Relaxed structures: Mg2Cd3S3Se2

Films of Mg2Cd3S3Se2 with (11-20) faces were cut to different thicknesses. Each has the bulk's composition, and bare surfaces. Indices refer to the conventional cell of the ordered crystal (R3m). The in-plane lattice was held at the bulk's, and all atoms relaxed.

Mg2Cd3S3Se2 (R3m), relaxed in r2SCAN+D4:
{"group": "R3m", "cell": {"a": 4.148, "c": 51.08}, "sites": [["Cd", "3a", 0, 0, 0.4036], ["Cd", "3a", 0, 0, 0.8031], ["Cd", "3a", 0, 0, 0.9988], ["Mg", "3a", 0, 0, 0.2], ["Mg", "3a", 0, 0, 0.5951], ["S", "3a", 0, 0, 0.2478], ["S", "3a", 0, 0, 0.4532], ["S", "3a", 0, 0, 0.8529], ["Se", "3a", 0, 0, 0.0503], ["Se", "3a", 0, 0, 0.6453]]}

The (11-20) surface of Mg2Cd3S3Se2 (R3m), 4.1 Å film, relaxed in HSE06:
20
Lattice="17.2545 0.0056 0 -1.0105 7.1529 0 0 0 15.0722" pbc="T T F"
Se 14.37 2.992 6.136
Se 0.223 5.971 6.178
S 11.328 0.092 6.354
S 7.2 4.496 6.532
S 4.215 1.728 6.564
Cd 16.638 3.719 7.143
Cd 13.557 0.767 7.187
Mg 6.392 2.388 7.24
Cd 9.475 5.103 7.249
Mg 2.39 6.75 7.194
Cd 9.98 1.527 7.824
Mg 5.887 5.964 7.832
Cd 17.143 0.142 7.929
Mg 2.895 3.174 7.879
Cd 13.052 4.344 7.885
S 7.705 0.92 8.541
S 3.71 5.304 8.508
S 10.823 3.668 8.719
Se 0.728 2.394 8.894
Se 13.865 6.568 8.936

The (11-20) surface of Mg2Cd3S3Se2 (R3m), 4.1 Å film, relaxed in PBEsol:
20
Lattice="17.1077 0.0006 0 -1.004 7.1068 0 0 0 15.0722" pbc="T T F"
Se 14.248 2.952 6.136
Se 0.24 5.85 6.177
S 11.227 0.107 6.348
S 4.186 1.715 6.519
S 7.142 4.516 6.489
Cd 13.434 0.757 7.216
Cd 16.492 3.628 7.19
Mg 6.337 2.42 7.255
Cd 9.391 5.088 7.262
Mg 2.349 6.728 7.258
Cd 9.893 1.535 7.81
Mg 2.851 3.175 7.814
Mg 5.835 5.973 7.817
Cd 16.994 0.075 7.882
Cd 12.932 4.31 7.856
S 7.644 0.963 8.584
S 3.684 5.269 8.553
S 10.725 3.66 8.725
Se 0.742 2.296 8.895
Se 13.746 6.505 8.936

The (11-20) surface of Mg2Cd3S3Se2 (R3m), 4.1 Å film, relaxed in r2SCAN:
20
Lattice="17.2526 0.009 0 -1.0089 7.1421 0 0 0 15.0722" pbc="T T F"
Se 14.369 2.982 6.121
Se 0.212 5.97 6.169
S 11.343 0.077 6.339
S 7.213 4.488 6.535
S 4.211 1.733 6.569
Cd 13.558 0.77 7.205
Mg 6.394 2.383 7.245
Cd 16.62 3.73 7.156
Mg 2.376 6.749 7.196
Cd 9.487 5.089 7.268
Cd 9.991 1.518 7.804
Mg 5.889 5.955 7.828
Cd 17.125 0.159 7.916
Mg 2.881 3.178 7.877
Cd 13.053 4.341 7.868
S 7.718 0.917 8.537
S 3.707 5.304 8.503
S 10.838 3.648 8.733
Se 0.717 2.399 8.903
Se 13.865 6.553 8.951

The (11-20) surface of Mg2Cd3S3Se2 (R3m), 6.2 Å film, relaxed in HSE06:
30
Lattice="17.2545 0.0056 0 -1.0105 7.1529 0 0 0 17.1444" pbc="T T F"
Se 14.151 3.249 6.198
Se 0.174 6.156 6.222
S 11.093 0.289 6.384
S 7.04 4.545 6.541
S 4.204 1.737 6.558
Cd 13.465 0.841 6.783
Cd 16.612 3.779 6.752
Mg 6.481 2.263 6.9
Cd 9.402 5.133 6.875
Mg 2.551 6.626 6.869
S 7.634 0.916 8.572
Cd 10.194 1.265 8.572
Se 0.72 2.477 8.572
Mg 3.297 2.807 8.572
S 10.704 3.783 8.572
Cd 13.269 4.088 8.572
S 3.674 5.29 8.572
Mg 6.142 5.605 8.572
Se 13.844 6.689 8.572
Cd -0.73 7.009 8.572
Mg 6.481 2.263 10.244
Cd 9.402 5.133 10.269
Mg 2.551 6.626 10.276
Cd 13.465 0.841 10.362
Cd 16.612 3.779 10.392
S 4.204 1.737 10.587
S 7.04 4.545 10.603
S 11.093 0.289 10.76
Se 14.151 3.249 10.947
Se 0.174 6.156 10.922

The (11-20) surface of Mg2Cd3S3Se2 (R3m), 6.2 Å film, relaxed in PBEsol:
30
Lattice="17.1077 0.0006 0 -1.004 7.1068 0 0 0 17.1444" pbc="T T F"
Se 14.014 3.224 6.202
Se 0.135 6.116 6.216
S 10.999 0.294 6.385
S 4.16 1.735 6.537
S 6.986 4.537 6.522
Cd 13.347 0.841 6.846
Cd 16.446 3.756 6.808
Mg 6.441 2.252 6.905
Cd 9.324 5.115 6.931
Mg 2.513 6.58 6.878
S 7.596 0.907 8.572
Cd 10.132 1.239 8.572
Se 0.71 2.435 8.572
Mg 3.28 2.776 8.572
S 10.627 3.74 8.572
Cd 13.169 4.03 8.572
S 3.645 5.247 8.572
Mg 6.106 5.563 8.572
Se 13.741 6.614 8.572
Cd -0.708 6.933 8.572
Mg 6.441 2.252 10.239
Cd 9.324 5.115 10.213
Cd 13.347 0.841 10.299
Cd 16.446 3.756 10.336
Mg 2.513 6.58 10.267
S 4.16 1.735 10.607
S 6.986 4.537 10.623
S 10.999 0.294 10.76
Se 14.014 3.224 10.942
Se 0.135 6.116 10.928

The (11-20) surface of Mg2Cd3S3Se2 (R3m), 6.2 Å film, relaxed in r2SCAN:
30
Lattice="17.2526 0.009 0 -1.0089 7.1421 0 0 0 17.1444" pbc="T T F"
Se 14.145 3.249 6.191
Se 0.172 6.145 6.214
S 11.09 0.298 6.375
S 7.039 4.547 6.54
S 4.205 1.736 6.556
Cd 13.458 0.847 6.807
Cd 16.599 3.78 6.773
Mg 6.485 2.261 6.894
Cd 9.399 5.135 6.898
Mg 2.549 6.615 6.862
S 7.639 0.919 8.572
Cd 10.201 1.257 8.572
Se 0.725 2.463 8.572
Mg 3.297 2.804 8.572
S 10.716 3.773 8.572
Cd 13.281 4.07 8.572
S 3.671 5.284 8.572
Mg 6.139 5.603 8.572
Se 13.855 6.673 8.572
Cd -0.716 6.981 8.572
Cd 9.399 5.135 10.246
Cd 13.458 0.847 10.338
Mg 6.485 2.261 10.25
Mg 2.549 6.615 10.282
Cd 16.599 3.78 10.371
S 4.205 1.736 10.588
S 7.039 4.547 10.604
S 11.09 0.298 10.769
Se 0.172 6.145 10.93
Se 14.145 3.249 10.954

The (11-20) surface of Mg2Cd3S3Se2 (R3m), 8.3 Å film, relaxed in HSE06:
40
Lattice="17.2545 0.0056 0 -1.0105 7.1529 0 0 0 19.2165" pbc="T T F"
Se 14.187 3.222 6.078
Se 0.203 6.131 6.118
S 11.074 0.282 6.345
S 4.201 1.747 6.585
S 7.037 4.556 6.559
Cd 13.416 0.887 6.849
Cd 16.595 3.811 6.822
Cd 9.375 5.164 7.003
Mg 2.493 6.671 7.015
Mg 6.446 2.308 7.052
Cd 13.207 4.154 8.328
Cd -0.859 7.093 8.307
Cd 10.141 1.307 8.444
Mg 3.252 2.872 8.492
Mg 6.119 5.652 8.51
Se 0.696 2.51 8.624
S 10.684 3.798 8.636
Se 13.775 6.721 8.612
S 7.603 0.944 8.675
S 3.666 5.33 8.655
S 7.098 4.52 10.541
S 11.189 0.221 10.581
S 4.171 1.754 10.561
Se 14.28 3.145 10.605
Se 0.191 6.087 10.592
Mg 6.624 2.075 10.707
Mg 2.746 6.448 10.724
Cd 9.636 4.883 10.773
Cd 13.712 0.577 10.888
Cd -0.354 3.516 10.909
Cd 9.881 1.587 12.213
Mg 2.998 3.095 12.201
Mg 5.941 5.884 12.164
Cd 17.1 0.235 12.394
Cd 12.911 4.463 12.368
S 3.695 5.323 12.631
S 7.542 0.98 12.658
S 10.568 3.859 12.871
Se 0.708 2.555 13.099
Se 13.681 6.799 13.138

The (11-20) surface of Mg2Cd3S3Se2 (R3m), 8.3 Å film, relaxed in PBEsol:
40
Lattice="17.1077 0.0006 0 -1.004 7.1068 0 0 0 19.2165" pbc="T T F"
Se 14.059 3.192 6.086
Se 0.166 6.085 6.116
S 10.982 0.282 6.361
S 6.991 4.544 6.536
S 4.161 1.744 6.561
Cd 13.291 0.896 6.931
Cd 16.426 3.793 6.898
Mg 6.404 2.3 7.073
Cd 9.298 5.145 7.073
Mg 2.443 6.635 7.051
Cd 13.1 4.112 8.323
Cd -0.859 7.031 8.304
Cd 10.072 1.287 8.455
Mg 3.226 2.848 8.482
Mg 6.082 5.613 8.502
Se 13.658 6.658 8.643
S 7.561 0.936 8.695
Se 0.678 2.476 8.65
S 10.606 3.758 8.654
S 3.636 5.291 8.673
S 4.138 1.738 10.544
S 7.059 4.489 10.522
S 11.108 0.205 10.563
Se 14.16 3.105 10.573
Se 0.176 6.029 10.566
Mg 6.584 2.06 10.714
Mg 2.725 6.401 10.734
Cd 9.57 4.84 10.761
Cd 13.602 0.559 10.893
Cd -0.357 3.478 10.913
Cd 9.8 1.591 12.144
Mg 5.902 5.853 12.144
Mg 2.945 3.082 12.165
Cd 16.928 0.239 12.319
Cd 12.789 4.45 12.285
S 7.493 0.991 12.68
S 3.659 5.297 12.656
S 10.48 3.835 12.855
Se 0.668 2.531 13.101
Se 13.557 6.745 13.13

The (11-20) surface of Mg2Cd3S3Se2 (R3m), 8.3 Å film, relaxed in r2SCAN:
40
Lattice="17.2526 0.009 0 -1.0089 7.1421 0 0 0 19.2165" pbc="T T F"
Se 14.183 3.219 6.069
Se 0.2 6.117 6.108
S 11.072 0.288 6.336
S 4.201 1.748 6.586
S 7.043 4.558 6.561
Cd 13.405 0.899 6.883
Cd 16.578 3.815 6.853
Mg 6.45 2.307 7.043
Cd 9.377 5.169 7.036
Mg 2.488 6.661 7.008
Cd 13.213 4.141 8.323
Cd -0.855 7.073 8.3
Cd 10.141 1.3 8.441
Mg 3.251 2.869 8.494
Mg 6.118 5.648 8.512
Se 0.698 2.501 8.632
S 10.693 3.787 8.648
Se 13.781 6.707 8.622
S 7.603 0.947 8.675
S 3.665 5.325 8.653
S 7.099 4.518 10.541
S 11.198 0.216 10.568
S 4.169 1.754 10.564
Se 14.286 3.136 10.595
Se 0.193 6.072 10.584
Mg 6.623 2.076 10.705
Mg 2.746 6.441 10.722
Cd 9.637 4.871 10.775
Cd 13.717 0.57 10.894
Cd -0.35 3.502 10.916
Cd 9.881 1.598 12.18
Mg 2.993 3.09 12.208
Mg 5.946 5.878 12.173
Cd 12.901 4.47 12.333
Cd 17.082 0.244 12.364
S 3.696 5.319 12.631
S 7.547 0.987 12.655
S 10.568 3.859 12.88
Se 0.704 2.546 13.109
Se 13.679 6.79 13.147

The (11-20) surface of Mg2Cd3S3Se2 (R3m), 8.3 Å film, relaxed in r2SCAN+D4:
40
Lattice="17.1942 0.0101 0 -1.0051 7.1148 0 0 0 19.2165" pbc="T T F"
Se 14.132 3.21 6.066
Se 0.196 6.096 6.103
S 11.033 0.29 6.334
S 4.183 1.745 6.584
S 7.018 4.546 6.561
Cd 13.361 0.895 6.891
Cd 16.521 3.8 6.86
Mg 6.431 2.297 7.042
Cd 9.349 5.148 7.045
Mg 2.48 6.633 7.008
Cd 13.171 4.123 8.321
Cd -0.849 7.044 8.297
Cd 10.107 1.293 8.44
Mg 3.241 2.859 8.496
Mg 6.098 5.627 8.514
Se 0.695 2.491 8.639
Se 13.737 6.682 8.629
S 7.577 0.945 8.68
S 10.66 3.772 8.657
S 3.651 5.306 8.657
S 7.074 4.502 10.537
S 11.163 0.214 10.56
S 4.153 1.749 10.56
Se 14.239 3.125 10.587
Se 0.193 6.049 10.577
Mg 6.6 2.069 10.703
Mg 2.738 6.416 10.721
Cd 9.605 4.85 10.776
Cd 13.673 0.566 10.896
Cd -0.347 3.486 10.919
Cd 9.852 1.59 12.171
Mg 2.982 3.076 12.209
Mg 5.928 5.854 12.174
Cd 12.859 4.453 12.325
Cd 17.024 0.242 12.357
S 3.68 5.302 12.633
S 7.52 0.988 12.655
S 10.53 3.847 12.883
Se 0.699 2.539 13.114
Se 13.63 6.768 13.151
